Computed properties of Li3MgW2Pd18 (I4mm)

Li3MgW2Pd18 was built from Mg2WPd9 (P4/mmm) by replacing 75% of the Mg by Li in an ordered pattern.

Method
Our DFT code relaxed the cell in r2SCAN, with our DFT code's soft PAW datasets, plane waves to 500 eV, Gaussian smearing of 0.1 eV. A copy was also relaxed with the hybrid HSE06 (our DFT code) and PBEsol (our DFT code).

Computing times, on virtual CPUs of a shared AMD EPYC server
Method | k-points | One run
r2SCAN (our DFT code) | 6×6×6 | 3 min on 2 CPUs
r2SCAN (VASP) | 6×6×6 | not given
PBEsol (our DFT code) | 6×6×6 | 1.7 min on 2 CPUs
TASK (VASP) | 6×6×6 | not given
HSE06 (our DFT code) | 6×6×6 | 2.6 min on 16 CPUs
HISS (our DFT code) | 6×6×6 | 2.5 min on 16 CPUs
One run is the wall time to compute the 24-atom cell from scratch, at fixed geometry with those k-points, plus any analysis of its bands, orbitals and charges, which differs between methods.

HSE06 tends to make a metal's bands too wide and its moments too large, so a GGA is often nearer to measurement. The density of states is a broadened average over interpolated bands, and can be 20% or more from the value at the Fermi level itself.

Structure
{"space_group": "I4mm (No. 107)", "abc_angstrom": [5.506, 5.506, 23.284], "angles": [90, 90, 90], "sites": [["Li", "2a", 0, 0, 0.169], ["Li", "2a", 0, 0, 0.6699], ["Li", "2a", 0, 0, 0.3299], ["Mg", "2a", 0, 0, 0.8303], ["Pd", "4b", 0, 0.5, 0.0006], ["Pd", "8c", 0.2491, 0.2491, 0.2488], ["Pd", "4b", 0, 0.5, 0.165], ["Pd", "4b", 0, 0.5, 0.3344], ["Pd", "8c", 0.2496, 0.2496, 0.0812], ["Pd", "8c", 0.2503, 0.2503, 0.4199], ["W", "2a", 0, 0, 0.0005], ["W", "2a", 0, 0, 0.5008]]}

Properties
Property | Method and value
Formation energy (eV/atom) | r2SCAN gives −0.226, HSE06 gives −0.310, PBEsol gives −0.238
Volume per atom (Å³) | r2SCAN gives 14.71, HSE06 gives 14.79, PBEsol gives 14.39
Density of states within 0.4 eV of E_F (states/eV per atom) | r2SCAN gives 0.74, HSE06 gives 0.50, PBEsol gives 0.80

It has no band gap in r2SCAN, and the states at the Fermi level are mainly Pd d. It has none in HSE06 or HISS either.

Stability
At 0 K, the machine-learned potential MACE-MPA-0 finds no imaginary vibration at the zone centre.